Magnetic moments of Ho3Gd2Mn15 (R-3m)

The starting structure is that of HoGa3 (R-3m), with the Ho on one of its sites replaced by Gd, and Ga replaced by Mn.

Method
VASP relaxed the atoms and the lattice in PBE+U, with PBE PAW potentials (Mn_pv, Gd, Ho_3), a 520 eV cutoff, Gaussian smearing of 0.1 eV, U = 6 eV on Gd f and 5×5×5 k-points along the computed cell's own vectors. The spins are collinear and spin–orbit coupling is left out, so no moment has an orbital part. An atom's moment is the part within a sphere round it, so the atoms' moments needn't add up to the cell's. In a test, such moments on V to Ni lay typically 0.2 to 0.4 μB from measured ordered moments. In a test, a search of spin orders like the one below ended with antiparallel spins for three in four known antiferromagnets, and with parallel ones for seven in eight ferromagnets.

Computing times, on virtual CPUs of a shared server
Method | k-points | Work | Runs | Total CPU time
PBE+U (VASP) | 5×5×5 | 1 cell of 20 atoms, relaxed | 4 | 27 h
A total includes any relaxation, mostly from another method's geometry, and further runs for band edges, spin states, other properties or references, whose cells and meshes can differ.

The 4f electrons of Ho are frozen in the core, as in Ho³⁺, so no computed moment includes theirs. By Hund's rules the free ion has 10 μB, from spin and orbit together, and a crystal's field can lower that. The PBE+U formation energy is against the pure elements, each relaxed by the same method, and has no fitted corrections. In a test on known compounds, such values lay typically 0.05 eV per atom from measured enthalpies, and over 0.18 in one case of ten.

Structure
The crystal is trigonal, R-3m (No. 166, hexagonal axes), with a = 5.858 Å, c = 35.107 Å. These and the sites are of the conventional cell, and the computed one has 20 atoms.

Element | Site | Position | Spin moment in PBE+U, without the 4f electrons of Ho (μB)
Mn | 18h | 0.3669, 0.1834, 0.0663 | 3.21
Mn | 18h | 0.5053, 0.0106, 0.1344 | 3.27
Mn | 9e | 0, 1/2, 0 | 3.29
Gd | 6c | 0, 0, 0.4012 | −7.06
Ho | 6c | 0, 0, 0.1304 | −0.20
Ho | 3a | 0, 0, 0 | −0.14

Results
Property | Method and value
Net spin moment of the 20-atom cell, without the 4f electrons of Ho | PBE+U gives 34.93 μB
Formation energy | PBE+U gives 0.345 eV/atom
Volume | PBE+U gives 17.39 Å³ per atom

In PBE+U the state given has antiparallel spins that don't cancel, and no gap or one of under 0.1 eV. Its spins started with sizes of 4 μB on Mn and 7 μB on Gd. The crystal was first relaxed from a start with the spin of Gd opposed to those of the 3d metals, and one other pattern of signs was then tried at that geometry. The first state is the one given. The other had parallel spins, with a net moment of 63.07 μB for this cell, and lay 31 meV per atom of Gd or Mn above it. An order that wasn't tried may lie lower. The relaxation kept the symmetry of the atoms and their starting spins. Any distortions of under 0.02 Å were then averaged out.

As the formation energy is positive, the crystal is unstable against its elements in this method.